Relaxed structures: CaMgSe2

In CaMgSe2, every Mg atom was replaced by Cd, Ba or Hg. Each began in the structure of CaMgSe2, and the atoms and the lattice relaxed within its symmetry.

CaMgSe2 (R-3m), relaxed in PBEsol+D3(BJ) (GPAW):
{"group": "R-3m", "cell": {"a": 3.951, "c": 19.337}, "sites": [["Ca", "3a", 0, 0, 0], ["Mg", "3b", 0, 0, 0.5], ["Se", "6c", 0, 0, 0.2433]]}

CaCdSe2 (R-3m), relaxed in PBEsol+D3(BJ) (GPAW):
{"group": "R-3m", "cell": {"a": 4.049, "c": 19.353}, "sites": [["Ca", "3a", 0, 0, 0], ["Cd", "3b", 0, 0, 0.5], ["Se", "6c", 0, 0, 0.2458]]}

CaBaSe2 (R-3m), relaxed in r2SCAN (VASP):
{"group": "R-3m", "cell": {"a": 4.444, "c": 21.896}, "sites": [["Ba", "3b", 0, 0, 0.5], ["Ca", "3a", 0, 0, 0], ["Se", "6c", 0, 0, 0.2587]]}

CaBaSe2 (R-3m), relaxed in PBEsol (VASP):
{"group": "R-3m", "cell": {"a": 4.389, "c": 21.589}, "sites": [["Ba", "3b", 0, 0, 0.5], ["Ca", "3a", 0, 0, 0], ["Se", "6c", 0, 0, 0.2586]]}

CaBaSe2 (R-3m), relaxed in PBEsol+D3(BJ) (GPAW):
{"group": "R-3m", "cell": {"a": 4.335, "c": 21.36}, "sites": [["Ba", "3b", 0, 0, 0.5], ["Ca", "3a", 0, 0, 0], ["Se", "6c", 0, 0, 0.2592]]}

CaHgSe2 (R-3m), unstable to distortion according to a learned potential, relaxed in PBEsol (VASP):
{"group": "R-3m", "cell": {"a": 4.163, "c": 19.543}, "sites": [["Ca", "3a", 0, 0, 0], ["Hg", "3b", 0, 0, 0.5], ["Se", "6c", 0, 0, 0.2467]]}

CaHgSe2 (R-3m), unstable to distortion according to a learned potential, relaxed in PBEsol+D3(BJ) (GPAW):
{"group": "R-3m", "cell": {"a": 4.113, "c": 19.244}, "sites": [["Ca", "3a", 0, 0, 0], ["Hg", "3b", 0, 0, 0.5], ["Se", "6c", 0, 0, 0.247]]}

CaCdSe2 (R-3m), held on the lattice of CaMgSe2, relaxed in r2SCAN (VASP):
{"group": "R-3m", "cell": {"a": 4.034, "c": 19.773}, "sites": [["Ca", "3a", 0, 0, 0], ["Cd", "3b", 0, 0, 0.5], ["Se", "6c", 0, 0, 0.2464]]}

CaCdSe2 (R-3m), held on the lattice of CaMgSe2, relaxed in PBEsol (VASP):
{"group": "R-3m", "cell": {"a": 4.007, "c": 19.6}, "sites": [["Ca", "3a", 0, 0, 0], ["Cd", "3b", 0, 0, 0.5], ["Se", "6c", 0, 0, 0.2461]]}

CaCdSe2 (R-3m), held on the lattice of CaMgSe2, relaxed in PBEsol+D3(BJ) (GPAW):
{"group": "R-3m", "cell": {"a": 3.951, "c": 19.338}, "sites": [["Ca", "3a", 0, 0, 0], ["Cd", "3b", 0, 0, 0.5], ["Se", "6c", 0, 0, 0.246]]}
